Computed properties of CoO8I2 (R-3)

The starting structure is that of CoO8Cl2 (R-3), with Cl replaced by I.

rev-vdW-DF2: plane-wave DFT (VASP), gave the structure

Computing times, on virtual CPUs of a shared server
Method | k-points | One run
rev-vdW-DF2 (VASP) | 7×7×7 | 7.2 min on 16 CPUs
One run is the wall time to compute the 11-atom cell from scratch, at fixed geometry with those k-points, plus any analysis of its bands, orbitals and charges, which differs between methods.

rev-vdW-DF2 often misses the gap of magnetic compounds like this one. The formation energy's elemental references include the I2 molecule. The spins were started parallel, and another order may lie lower.

Formation energy (eV/atom): rev-vdW-DF2 gives −0.353
Spin moment per atom (μB): rev-vdW-DF2 gives 0.06
Volume per atom (Å³): rev-vdW-DF2 gives 14.41

It has no band gap in rev-vdW-DF2.

data_CoO8I2
_symmetry_space_group_name_H-M 'R-3'
_symmetry_Int_Tables_number 148
_cell_length_a 5.153
_cell_length_b 5.153
_cell_length_c 20.685
_cell_angle_alpha 90
_cell_angle_beta 90
_cell_angle_gamma 120
loop_
_atom_site_label
_atom_site_fract_x
_atom_site_fract_y
_atom_site_fract_z
O1 0 0 0.1784
O2 0.0249 0.3058 0.0524
Co1 0 0 0
I1 0 0 0.2637

Co has 6 O at 1.86 Å; I has 4 O at 1.76 to 1.95 Å.